Relaxed structures: MnCr

In MnCr, every Cr atom was replaced by Ti, Fe or Mo. Each began in the structure of MnCr, and the atoms and the lattice relaxed within its symmetry.

MnCr (P4/nmm), relaxed in PBEsol (VASP):
{"group": "P4/nmm", "origin": 2, "cell": {"a": 2.778, "c": 5.589}, "sites": [["Cr", "2c", 0.25, 0.25, 0.6328], ["Mn", "2c", 0.25, 0.25, 0.1393]]}

MnCr (P4/nmm), relaxed in BEEF-vdW (VASP):
{"group": "P4/nmm", "origin": 2, "cell": {"a": 2.816, "c": 5.664}, "sites": [["Cr", "2c", 0.25, 0.25, 0.6323], ["Mn", "2c", 0.25, 0.25, 0.1387]]}

TiMn (P4/nmm), relaxed in BEEF-vdW (VASP) (doubtful: it relaxed to a cell whose proportions differ from the given one's by over 8%):
{"group": "P4/nmm", "origin": 2, "cell": {"a": 2.88, "c": 6.545}, "sites": [["Mn", "2c", 0.25, 0.25, 0.097], ["Ti", "2c", 0.25, 0.25, 0.6467]]}

MnFe (P4/nmm), spin-polarized, relaxed in PBEsol (VASP):
{"group": "P4/nmm", "origin": 2, "cell": {"a": 2.754, "c": 5.646}, "sites": [["Fe", "2c", 0.25, 0.25, 0.6235], ["Mn", "2c", 0.25, 0.25, 0.1197]]}

MnFe (P4/nmm), spin-polarized, relaxed in BEEF-vdW (VASP):
{"group": "P4/nmm", "origin": 2, "cell": {"a": 2.805, "c": 5.743}, "sites": [["Fe", "2c", 0.25, 0.25, 0.6247], ["Mn", "2c", 0.25, 0.25, 0.118]]}

MnMo (P4/nmm), spin-polarized, not the ground state, relaxed in PBEsol (VASP):
{"group": "P4/nmm", "origin": 2, "cell": {"a": 3.019, "c": 5.795}, "sites": [["Mn", "2c", 0.25, 0.25, 0.1232], ["Mo", "2c", 0.25, 0.25, 0.6454]]}

MnMo (P4/nmm), spin-polarized, not the ground state, relaxed in BEEF-vdW (VASP):
{"group": "P4/nmm", "origin": 2, "cell": {"a": 3.069, "c": 5.872}, "sites": [["Mn", "2c", 0.25, 0.25, 0.1229], ["Mo", "2c", 0.25, 0.25, 0.6435]]}

MnMo (P4/nmm), held on the lattice of MnCr, spin-polarized, relaxed in PBEsol (VASP):
{"group": "P4/nmm", "origin": 2, "cell": {"a": 2.778, "c": 5.589}, "sites": [["Mn", "2c", 0.25, 0.25, 0.1151], ["Mo", "2c", 0.25, 0.25, 0.6485]]}

MnMo (P4/nmm), held on the lattice of MnCr, spin-polarized, relaxed in BEEF-vdW (VASP):
{"group": "P4/nmm", "origin": 2, "cell": {"a": 2.816, "c": 5.664}, "sites": [["Mn", "2c", 0.25, 0.25, 0.1147], ["Mo", "2c", 0.25, 0.25, 0.6478]]}
